Relaxed structures: Ba2PdAu3Ga4

One point defect at a time was put into Ba2PdAu3Ga4: Pd-on-Ga antisite (site 1 of 3); Ga vacancy (site 2 of 3). The perfect cell has 30 atoms. Its lattice was held, and the atoms relaxed.

A neutral Pd-on-Ga antisite (site 1 of 3) in Ba2PdAu3Ga4 (P-4m2), 30-atom cell, relaxed in r2SCAN:
{"group": "C222", "cell": {"a": 6.52, "b": 19.56, "c": 10.554}, "sites": [["Au", "2b", 0, 0.5, 0], ["Au", "4g", 0, 0.168, 0], ["Au", "4k", 0.25, 0.25, 0.3774], ["Au", "8l", 0.2365, 0.0856, 0.6345], ["Ba", "4k", 0.25, 0.25, 0.7492], ["Ba", "8l", 0.2447, 0.4184, 0.2499], ["Ga", "2d", 0, 0, 0.5], ["Ga", "4h", 0, 0.167, 0.5], ["Ga", "4h", 0, 0.3411, 0.5], ["Ga", "4k", 0.25, 0.25, 0.1163], ["Ga", "8l", 0.2483, 0.0838, 0.8886], ["Pd", "2a", 0, 0, 0], ["Pd", "2c", 0, 0.5, 0.5], ["Pd", "4g", 0, 0.3325, 0]]}

A neutral Pd-on-Ga antisite (site 1 of 3) in Ba2PdAu3Ga4 (P-4m2), 30-atom cell, relaxed in PBEsol:
{"group": "C222", "cell": {"a": 6.465, "b": 19.394, "c": 10.399}, "sites": [["Au", "2b", 0, 0.5, 0], ["Au", "4g", 0, 0.1686, 0], ["Au", "4k", 0.25, 0.25, 0.3762], ["Au", "8l", 0.2374, 0.0853, 0.6343], ["Ba", "4k", 0.25, 0.25, 0.7495], ["Ba", "8l", 0.2446, 0.4185, 0.2499], ["Ga", "2d", 0, 0, 0.5], ["Ga", "4h", 0, 0.1671, 0.5], ["Ga", "4h", 0, 0.3404, 0.5], ["Ga", "4k", 0.25, 0.25, 0.1192], ["Ga", "8l", 0.248, 0.084, 0.887], ["Pd", "2a", 0, 0, 0], ["Pd", "2c", 0, 0.5, 0.5], ["Pd", "4g", 0, 0.3324, 0]]}

A neutral Ga vacancy (site 2 of 3) in Ba2PdAu3Ga4 (P-4m2), 30-atom cell, relaxed in r2SCAN:
{"group": "C222", "cell": {"a": 6.52, "b": 19.56, "c": 10.554}, "sites": [["Au", "2b", 0, 0.5, 0], ["Au", "4g", 0, 0.1627, 0], ["Au", "4k", 0.25, 0.25, 0.3614], ["Au", "8l", 0.2382, 0.4115, 0.6266], ["Ba", "4k", 0.25, 0.25, 0.7599], ["Ba", "8l", 0.2421, 0.0811, 0.2586], ["Ga", "2c", 0, 0.5, 0.5], ["Ga", "4h", 0, 0.169, 0.5], ["Ga", "4h", 0, 0.3245, 0.5], ["Ga", "4k", 0.25, 0.25, 0.108], ["Ga", "8l", 0.2483, 0.4188, 0.8841], ["Pd", "2a", 0, 0, 0], ["Pd", "4g", 0, 0.3373, 0]]}

A neutral Ga vacancy (site 2 of 3) in Ba2PdAu3Ga4 (P-4m2), 30-atom cell, relaxed in PBEsol:
{"group": "C222", "cell": {"a": 6.465, "b": 19.394, "c": 10.399}, "sites": [["Au", "2b", 0, 0.5, 0], ["Au", "4g", 0, 0.1615, 0], ["Au", "4k", 0.25, 0.25, 0.3603], ["Au", "8l", 0.2407, 0.4122, 0.6255], ["Ba", "4k", 0.25, 0.25, 0.7602], ["Ba", "8l", 0.2426, 0.0813, 0.2584], ["Ga", "2c", 0, 0.5, 0.5], ["Ga", "4h", 0, 0.1693, 0.5], ["Ga", "4h", 0, 0.3253, 0.5], ["Ga", "4k", 0.25, 0.25, 0.1074], ["Ga", "8l", 0.2486, 0.4194, 0.8803], ["Pd", "2a", 0, 0, 0], ["Pd", "4g", 0, 0.3384, 0]]}
